Relaxed structures: La2AlNiO6

Biaxial strain was applied to La2AlNiO6 in the (001) plane. Positive strain is tensile. The atoms and the rest of the lattice relaxed, so that the only stress is the imposed one.

La2AlNiO6 (P4/mmm), spin-polarized, unstable to distortion according to a learned potential, relaxed in PBEsol (GPAW):
{"group": "P4/mmm", "cell": {"a": 3.796, "c": 7.517}, "sites": [["Al", "1d", 0.5, 0.5, 0.5], ["La", "2g", 0, 0, 0.2452], ["Ni", "1c", 0.5, 0.5, 0], ["O", "2e", 0, 0.5, 0.5], ["O", "2f", 0, 0.5, 0], ["O", "2h", 0.5, 0.5, 0.2486]]}

La2AlNiO6 (P4/mmm), -1% biaxial strain in the (001) plane, spin-polarized, relaxed in PBEsol (GPAW):
{"group": "P4/mmm", "cell": {"a": 3.758, "c": 7.566}, "sites": [["Al", "1d", 0.5, 0.5, 0.5], ["La", "2g", 0, 0, 0.245], ["Ni", "1c", 0.5, 0.5, 0], ["O", "2e", 0, 0.5, 0.5], ["O", "2f", 0, 0.5, 0], ["O", "2h", 0.5, 0.5, 0.2485]]}

La2AlNiO6 (P4/mmm), -0.5% biaxial strain in the (001) plane, spin-polarized, relaxed in PBEsol (GPAW):
{"group": "P4/mmm", "cell": {"a": 3.777, "c": 7.541}, "sites": [["Al", "1d", 0.5, 0.5, 0.5], ["La", "2g", 0, 0, 0.245], ["Ni", "1c", 0.5, 0.5, 0], ["O", "2e", 0, 0.5, 0.5], ["O", "2f", 0, 0.5, 0], ["O", "2h", 0.5, 0.5, 0.2486]]}

La2AlNiO6 (P4/mmm), +0.5% biaxial strain in the (001) plane, spin-polarized, relaxed in PBEsol (GPAW):
{"group": "P4/mmm", "cell": {"a": 3.815, "c": 7.494}, "sites": [["Al", "1d", 0.5, 0.5, 0.5], ["La", "2g", 0, 0, 0.2453], ["Ni", "1c", 0.5, 0.5, 0], ["O", "2e", 0, 0.5, 0.5], ["O", "2f", 0, 0.5, 0], ["O", "2h", 0.5, 0.5, 0.2487]]}

La2AlNiO6 (P4/mmm), +1% biaxial strain in the (001) plane, spin-polarized, relaxed in PBEsol (GPAW):
{"group": "P4/mmm", "cell": {"a": 3.834, "c": 7.471}, "sites": [["Al", "1d", 0.5, 0.5, 0.5], ["La", "2g", 0, 0, 0.2454], ["Ni", "1c", 0.5, 0.5, 0], ["O", "2e", 0, 0.5, 0.5], ["O", "2f", 0, 0.5, 0], ["O", "2h", 0.5, 0.5, 0.2488]]}

La2AlNiO6 (P4/mmm), +1% biaxial strain in the (001) plane, other dimensions held, spin-polarized, relaxed in PBEsol (GPAW):
{"group": "P4/mmm", "cell": {"a": 3.834, "c": 7.517}, "sites": [["Al", "1d", 0.5, 0.5, 0.5], ["La", "2g", 0, 0, 0.2452], ["Ni", "1c", 0.5, 0.5, 0], ["O", "2e", 0, 0.5, 0.5], ["O", "2f", 0, 0.5, 0], ["O", "2h", 0.5, 0.5, 0.2487]]}
